Relaxed structures: InGa2AlSb4

One point defect at a time was put into InGa2AlSb4: Al interstitial; In interstitial. The perfect cell has 32 atoms. Its lattice was held, and the atoms relaxed.

InGa2AlSb4 (R3m), relaxed in PBEsol (VASP):
{"group": "R3m", "cell": {"a": 4.406, "c": 43.18}, "sites": [["Al", "3a", 0, 0, 0.998], ["Ga", "3a", 0, 0, 0.2498], ["Ga", "3a", 0, 0, 0.5023], ["In", "3a", 0, 0, 0.7497], ["Sb", "3a", 0, 0, 0.1885], ["Sb", "3a", 0, 0, 0.4411], ["Sb", "3a", 0, 0, 0.6845], ["Sb", "3a", 0, 0, 0.9361]]}

A neutral Al interstitial in InGa2AlSb4 (R3m), 32-atom cell, relaxed in PBEsol (VASP):
33
Lattice="4.406 7.6314 0 -4.406 7.6314 0 -4.406 -2.5438 14.3933" pbc="T T T"
Sb -0.066 12.757 0.633
Sb -0.072 5.133 0.79
Sb -2.272 8.943 0.788
Sb 2.128 8.943 0.79
In -0.078 12.764 3.409
In -0.089 5.102 3.597
In -2.308 8.964 3.597
In 2.146 8.973 3.597
Sb 2.123 6.406 4.643
Sb -0.078 2.589 4.716
Sb -2.282 6.409 4.681
Sb -0.082 10.219 4.681
Ga -4.425 5.098 6.367
Al -2.246 -1.247 7.336
Ga -0.076 2.587 7.355
Ga -2.208 6.445 7.394
Ga -0.076 10.137 7.394
Sb -2.263 3.85 8.2
Sb -0.014 7.64 8.235
Sb -4.454 7.702 8.214
Sb -2.288 11.454 8.214
Ga -2.287 3.864 10.859
Ga -4.475 7.669 10.869
Ga -0.065 7.669 10.874
Ga -2.27 11.488 10.869
Sb -2.277 1.315 11.652
Sb -4.48 5.131 11.676
Sb -0.074 5.13 11.652
Sb -2.263 8.938 11.65
Al -2.302 1.298 14.306
Al -4.478 5.129 14.333
Al -0.073 5.16 14.306
Al -2.241 8.925 14.302

A neutral In interstitial in InGa2AlSb4 (R3m), 32-atom cell, relaxed in PBEsol (VASP):
33
Lattice="4.406 7.6314 0 -4.406 7.6314 0 -4.406 -2.5438 14.3933" pbc="T T T"
Sb 2.203 8.818 0.636
Sb -0.004 5.008 0.771
Sb -2.203 8.834 0.787
Sb 0.004 12.64 0.771
In 2.203 8.92 3.403
In -0.031 5.043 3.569
In -2.203 8.792 3.594
In 0.031 12.674 3.569
Sb 2.203 6.332 4.543
Sb 0.028 2.503 4.67
Sb -2.203 6.284 4.717
Sb -0.028 10.134 4.67
Ga -2.203 1.206 6.338
Ga -4.413 2.48 7.37
Ga -2.203 6.302 7.356
Ga -4.399 10.112 7.37
In -2.203 13.749 7.375
Sb -2.203 3.787 8.205
Sb -4.341 7.574 8.234
Sb -0.065 7.574 8.234
Sb -2.203 11.179 8.318
Ga -6.609 3.723 10.941
Ga -2.203 3.725 10.86
Ga -4.403 7.562 10.879
Ga -0.003 7.562 10.879
Sb -2.203 1.192 11.673
Sb -4.402 5.011 11.651
Sb -0.004 5.011 11.651
Sb -2.203 8.819 11.689
Al -4.438 4.996 14.304
Al -6.609 8.829 14.33
Al -2.203 8.842 14.321
Al -4.374 12.628 14.304
